Relaxed structures: Cd3ZnS3Te

Films of Cd3ZnS3Te with (11-20) faces were cut to different thicknesses. Each has the bulk's composition, and bare surfaces. Indices refer to the conventional cell of the ordered crystal (R3m). On the cubic axes of the simpler crystal in which Zn and Cd aren't told apart, (11-20) is of the type {110}. The in-plane lattice was held at the bulk's, and all atoms relaxed.

The (11-20) surface of Cd3ZnS3Te (R3m), 4.1 Å film, relaxed in PBEsol (VASP):
8
Lattice="8.357 0 0 -0.0801 5.8803 0 0 0 16.9255" pbc="T T F"
S 4.568 4.717 6.274
Cd 5.035 2.468 6.798
S 6.359 1.125 8.463
Te 2.88 1.412 8.463
Cd 0.303 1.584 8.463
Zn 4.358 5.032 8.463
Cd 5.035 2.468 10.127
S 4.568 4.717 10.652

The (11-20) surface of Cd3ZnS3Te (R3m), 8.3 Å film, relaxed in PBEsol (VASP):
16
Lattice="8.357 0 0 -0.0801 5.8803 0 0 0 21.064" pbc="T T F"
S 4.739 4.796 6.36
Cd 5.476 2.876 7.377
Te 2.233 1.439 7.813
Zn 4.16 5.629 8.368
Cd 0.089 0.275 8.964
S 6.122 1.226 8.961
Cd 2.006 2.925 10.145
S 4.104 4.356 10.38
S 8.283 4.356 10.684
Cd 6.184 2.925 10.919
Cd 4.268 0.275 12.1
S 1.943 1.226 12.103
Zn -0.018 5.629 12.696
Te 6.411 1.439 13.251
Cd 1.298 2.876 13.687
S 0.561 4.796 14.704

The (11-20) surface of Cd3ZnS3Te (R3m), 12.4 Å film, relaxed in PBEsol (VASP):
24
Lattice="8.357 0 0 -0.0801 5.8803 0 0 0 25.2025" pbc="T T F"
S 4.484 4.818 6.345
Cd 5.349 2.844 7.141
Te 2.274 1.574 7.974
Zn 4.102 5.645 8.409
S 6.163 1.238 8.702
Cd 0.124 0.298 8.939
S 4.091 4.439 10.44
Cd 2.125 2.809 10.45
Cd 6.213 3.085 10.51
S 0.056 4.385 10.664
Te 6.43 1.31 12.601
S 2.001 1.376 12.601
Zn 0.164 5.699 12.601
Cd 3.973 5.787 12.601
S 0.056 4.385 14.539
Cd 6.213 3.085 14.693
Cd 2.125 2.809 14.752
S 4.091 4.439 14.763
Cd 0.124 0.298 16.264
S 6.163 1.238 16.5
Zn 4.102 5.645 16.793
Te 2.274 1.574 17.228
Cd 5.349 2.844 18.062
S 4.484 4.818 18.857
